Relaxed structures: Mg4STe3

In Mg4STe3, one S atom in 4 was replaced by Cl, As or Sb. All runs used one cell of 32 atoms, in which the atoms and the lattice relaxed.

Cl substituting for S in Mg4STe3 (Pmn21), 1 in 4, relaxed in r2SCAN:
32
Lattice="0 7.6961 7.2354 0 -7.6971 7.2365 8.9308 0.0005 -7.236" pbc="T T T"
Te 6.703 -2.512 -0.811
Te 4.482 1.199 -0.824
Mg 6.726 -5.158 0.043
Mg 6.87 2.459 -0.037
Mg 4.453 -1.335 0.342
Te 6.679 -5.155 2.83
S 4.466 -1.322 2.816
Te 2.252 2.541 2.829
Te 6.656 2.554 2.771
S 4.464 6.375 2.816
Te 0 -1.235 2.851
Mg 4.461 -6.672 3.616
Mg 2.418 -2.475 3.626
Mg 6.518 -2.468 3.625
Mg 4.47 1.025 3.615
Mg 2.413 5.228 3.624
Mg 6.512 5.221 3.625
Mg 0 1.334 3.953
Cl 0 -6.357 6.4
Te 2.228 -2.513 6.425
Te 6.707 -2.547 6.424
Te 4.449 1.199 6.412
S 0 1.311 6.426
Te 2.224 5.15 6.423
Mg 0 -1.029 7.237
Mg 2.061 2.458 7.199
Mg 2.205 -5.159 7.279
Mg 0 6.549 7.303
Mg 4.477 -1.335 7.578
Te 0 -1.245 10.041
Te 2.275 2.553 10.007
Mg 0 1.353 11.009

Cl substituting for S in Mg4STe3 (Pmn21), 1 in 4, relaxed in PBEsol:
32
Lattice="0 7.6759 7.1798 0 -7.6785 7.1826 8.9316 0.0013 -7.1812" pbc="T T T"
Te 6.71 -2.496 -0.8
Te 4.48 1.199 -0.811
Mg 6.735 -5.146 0.028
Mg 6.869 2.451 -0.046
Mg 4.456 -1.33 0.338
Te 6.683 -5.151 2.815
S 4.467 -1.325 2.8
Te 0 -1.231 2.831
Te 2.248 2.527 2.813
Te 6.656 2.545 2.758
S 4.465 6.353 2.799
Mg 4.463 -6.661 3.584
Mg 2.415 -2.464 3.59
Mg 6.517 -2.466 3.588
Mg 4.469 1.017 3.582
Mg 2.415 5.211 3.586
Mg 6.516 5.213 3.588
Mg 0 1.329 3.928
Cl 0 -6.34 6.356
Te 2.222 -2.497 6.381
Te 6.704 -2.539 6.378
Te 4.451 1.198 6.37
S 0 1.313 6.388
Te 2.227 5.138 6.377
Mg 2.063 2.45 7.135
Mg 2.197 -5.147 7.21
Mg 0 -1.019 7.186
Mg 0 6.533 7.234
Mg 4.476 -1.332 7.519
Te 2.276 2.544 9.939
Te 0 -1.251 9.98
Mg 0 1.347 10.924

As substituting for S in Mg4STe3 (Pmn21), 1 in 4, spin-polarized, relaxed in r2SCAN:
32
Lattice="0 7.6232 7.0868 0 -7.7997 7.2778 8.9523 0.0882 -7.1823" pbc="T T T"
Te 4.568 1.17 -0.846
Te 6.723 -2.538 -0.732
Mg 6.906 2.476 -0.062
Mg 6.732 -5.249 -0.021
Mg 4.456 -1.361 0.34
Te 2.237 2.517 2.717
Te 6.639 2.555 2.725
S 4.467 6.362 2.716
Te 6.716 -5.194 2.812
S 4.485 -1.349 2.811
Te 0 -1.324 2.93
Mg 4.452 1.012 3.544
Mg 2.391 5.22 3.503
Mg 4.501 -6.699 3.64
Mg 6.561 -2.492 3.598
Mg 6.5 5.214 3.568
Mg 2.453 -2.497 3.664
Mg 0 1.297 3.868
Te 4.384 1.081 6.336
Te 2.229 5.043 6.302
Te 6.723 -2.668 6.397
S 0 1.225 6.355
As 0 -6.555 6.534
Te 2.23 -2.626 6.451
Mg 2.047 2.388 7.12
Mg 2.22 -5.337 7.161
Mg 0 -1.111 7.215
Mg 0 6.451 7.243
Mg 4.496 -1.449 7.523
Te 2.313 2.466 9.907
Te 0 -1.247 10.05
Mg 0 1.422 11.005

As substituting for S in Mg4STe3 (Pmn21), 1 in 4, spin-polarized, relaxed in PBEsol:
32
Lattice="0 7.601 7.0072 0 -7.8011 7.222 8.9316 0.1 -7.1146" pbc="T T T"
Te 4.555 1.17 -0.829
Te 6.71 -2.526 -0.702
Mg 6.89 2.47 -0.07
Mg 6.735 -5.238 -0.035
Mg 4.434 -1.358 0.335
Te 2.231 2.507 2.687
Te 6.624 2.55 2.708
S 4.458 6.349 2.686
Te 6.7 -5.194 2.794
S 4.474 -1.352 2.794
Te 0 -1.343 2.911
Mg 2.384 5.208 3.437
Mg 6.548 -2.493 3.545
Mg 4.442 1.007 3.502
Mg 6.482 5.206 3.529
Mg 4.489 -6.694 3.61
Mg 2.45 -2.495 3.637
Mg 0 1.282 3.815
Te 2.225 5.012 6.225
Te 6.707 -2.689 6.333
Te 4.377 1.07 6.285
S 0 1.214 6.292
Te 2.222 -2.626 6.412
As 0 -6.571 6.507
Mg 2.041 2.37 7.045
Mg 2.197 -5.338 7.079
Mg 0 -1.107 7.146
Mg 0 6.418 7.144
Mg 4.498 -1.458 7.45
Te 2.308 2.45 9.822
Te 0 -1.251 9.971
Mg 0 1.414 10.93

Sb substituting for S in Mg4STe3 (Pmn21), 1 in 4, spin-polarized, relaxed in r2SCAN:
32
Lattice="0 7.6371 7.1682 0 -7.7906 7.3335 8.9951 0.0767 -7.2509" pbc="T T T"
Te 4.621 1.15 -0.867
Te 6.727 -2.538 -0.747
Mg 6.944 2.474 -0.103
Mg 6.623 -5.21 0.074
Mg 4.472 -1.359 0.362
Te 6.641 2.575 2.68
S 4.509 -1.342 2.84
Te 2.27 2.537 2.808
S 4.486 6.372 2.758
Te 6.725 -5.177 2.89
Te 0 -1.349 3.03
Mg 6.6 -2.462 3.645
Mg 4.496 1.019 3.59
Mg 6.509 5.202 3.628
Mg 2.395 5.251 3.562
Mg 4.499 -6.695 3.673
Mg 2.486 -2.512 3.711
Mg 0 1.303 3.902
Te 4.374 1.074 6.384
S 0 1.227 6.398
Te 2.242 5.069 6.372
Sb 0 -6.514 6.525
Te 2.268 -2.614 6.504
Te 6.753 -2.645 6.454
Mg 2.051 2.397 7.148
Mg 0 -1.126 7.247
Mg 2.372 -5.287 7.325
Mg 0 6.361 7.435
Mg 4.524 -1.436 7.613
Te 2.354 2.498 9.931
Te 0 -1.256 10.076
Mg 0 1.448 10.923

Sb substituting for S in Mg4STe3 (Pmn21), 1 in 4, spin-polarized, relaxed in PBEsol:
32
Lattice="0 7.5967 7.1173 0 -7.7631 7.2961 8.9709 0.0832 -7.2067" pbc="T T T"
Te 4.611 1.137 -0.859
Te 6.714 -2.537 -0.727
Mg 6.926 2.469 -0.125
Mg 6.614 -5.206 0.086
Mg 4.458 -1.364 0.364
Te 6.617 2.569 2.648
S 4.471 6.34 2.74
S 4.499 -1.34 2.829
Te 2.268 2.523 2.804
Te 6.703 -5.157 2.893
Te 0 -1.363 3.038
Mg 2.382 5.235 3.523
Mg 6.589 -2.444 3.612
Mg 4.493 1.014 3.565
Mg 6.481 5.175 3.609
Mg 4.478 -6.666 3.655
Mg 2.49 -2.505 3.699
Mg 0 1.292 3.869
Te 4.36 1.054 6.348
Te 2.23 5.051 6.321
Te 6.741 -2.629 6.41
S 0 1.216 6.353
Sb 0 -6.499 6.477
Te 2.257 -2.62 6.479
Mg 2.045 2.386 7.081
Mg 0 -1.123 7.195
Mg 2.357 -5.289 7.292
Mg 0 6.334 7.401
Mg 4.513 -1.447 7.57
Te 2.354 2.486 9.854
Te 0 -1.246 10.015
Mg 0 1.456 10.854
